Computed properties of AgAsCO (P21/m)

This crystal was derived from AgNCO (P21/m) by replacing N by As.

Method
r2SCAN+D3(BJ): meta-GGA DFT (our DFT code), gave the structure
HSE06+D3: hybrid DFT (VASP), relaxed for itself
rVV10: plane-wave DFT (VASP), relaxed for itself

Computing times, on virtual CPUs of a shared AMD EPYC server
Method | k-points | One run
r2SCAN+D3(BJ) (our DFT code) | 7×4×4 | 52 s on 1 CPU
r2SCAN+D3(BJ) (VASP) | 7×4×4 | not given
rVV10 (VASP) | 7×4×4 | not given
MS0 (VASP) | 7×4×4 | not given
r2SCAN (VASP) | 7×4×4 | not given
HSE06+D3 (VASP) | 4×2×2 | not given
HSEsol (VASP) | 4×2×2 | not given
One run is the wall time to compute the 8-atom cell from scratch, at fixed geometry with those k-points, plus any analysis of its bands, orbitals and charges, which differs between methods. Semilocal runs correct the energies, forces and stresses of HSE06+D3 (VASP) for a coarse k-mesh, and a single run's time leaves them out.

An atom moved by 1.7 Å as the cell relaxed, so its bonds may not be those that it was built with. The cell's proportions changed by 76% as it relaxed. The formation energy's elemental references include diamond-cubic C. HSE06+D3 (VASP): In tests on layered crystals, this functional mostly had a layer's own lattice within 1%, but put the layers 2 to 3% too far apart. The HSE06+D3 k-mesh is coarse, which can put its gap about 0.1 eV off.

Properties
Property | r2SCAN+D3(BJ) | HSE06+D3 | rVV10
Band gap (eV) | 1.47 | 2.49 | 1.15
Formation energy (eV/atom) | −0.048 | n/a | −0.081
Volume per atom (Å³) | 20.41 | 22.36 | 21.14
Bulk modulus (GPa) | n/a | n/a | 14
Harmonic-mean electron mass (m_e) | 0.600 | n/a | 0.625
Harmonic-mean hole mass (m_e) | 0.48 | n/a | 0.45

In r2SCAN+D3(BJ) the gap is indirect; the valence edge is mainly As p and Ag d. The machine-learned potential MACE-MPA-0+D3(BJ) has no result, as it relaxes the crystal to another structure.

Stability
At 0 K, r2SCAN+D3(BJ) finds no imaginary vibration at the zone centre, though LDA in our DFT code finds a vibration that is very soft or unstable.

Structure
The crystal is monoclinic, P21/m (No. 11), with a = 4.603 Å, b = 5.788 Å, c = 6.234 Å, β = 100.5°. Its sites are C 2e (0.221, 1/4, 0.424); As 2e (0.420, 1/4, 0.200); O 2e (0.109, 1/4, 0.575); Ag 2a (0, 0, 0).